Orthorhombic Sn2SSe2Te from first principles

The starting structure is that of SnS2 (Fd-3m), with 1/2 of the S replaced by Se and 1/4 of the S replaced by Te in one ordered arrangement.

Method
Our DFT code relaxed the cell in PBEsol, with our DFT code's soft PAW datasets, plane waves to 420 eV, Gaussian smearing of 0.1 eV. That geometry also served for the hybrid HSE06 (our DFT code). A copy was also relaxed with the machine-learned potential MACE-MPA-0 and r2SCAN (our DFT code).

Computing times, on virtual CPUs of a shared AMD EPYC server
Method | k-points | One run
PBEsol (our DFT code) | 6×6×6 | 2.8 min on 1 CPU
r2SCAN (our DFT code) | 6×6×6 | 66 s on 2 CPUs
r2SCAN (VASP) | 6×6×6 | not given
HSE06 (our DFT code) | 6×6×6 | 97 s on 16 CPUs
MACE-MPA-0 | n/a | under 1 s on 1 CPU
One run is the wall time to compute the 12-atom cell from scratch, at fixed geometry with those k-points, plus any analysis of its bands, orbitals and charges, which differs between methods.

The formation energy's elemental references include the S8 molecule. HSE06 tends to make a metal's bands too wide and its moments too large, so a GGA is often nearer to measurement. The density of states is a broadened average over interpolated bands, and can be 20% or more from the value at the Fermi level itself.

Structure
Orthorhombic, Imm2 (No. 44), with a = 7.432 Å, b = 7.991 Å, c = 10.914 Å
S 4d (0, 0.228, 0.1345)
Se 4d (0, 0.256, 0.6265), 4c (0.259, 0, 0.3780)
Sn 4c (0.245, 0, 0.1280), 4d (0, 0.237, 0.3739)
Te 4c (0.216, 0, 0.8590)

Properties
Property | PBEsol | HSE06 | MACE-MPA-0 | r2SCAN
Formation energy (eV/atom) | −0.298 | n/a | −0.296 | −0.354
Volume per atom (Å³) | 27.01 | n/a | 28.51 | 28.15
Bulk modulus (GPa) | 34 | n/a | 30 | 36
Density of states within 0.4 eV of E_F (states/eV per atom) | 0.22 | 0.14 | n/a | 0.15
Shear modulus (GPa) | 18 | n/a | 16 | 20
Debye temperature from elasticity (K) | 197 | n/a | 186 | 210
Highest phonon at Γ (cm⁻¹) | n/a | n/a | 248 | 282

It has no band gap in PBEsol, and the states at the Fermi level are mainly Te p, Se p and Sn s. It has none in HSE06 either.

Stability
At 0 K, r2SCAN finds no imaginary vibration at the zone centre.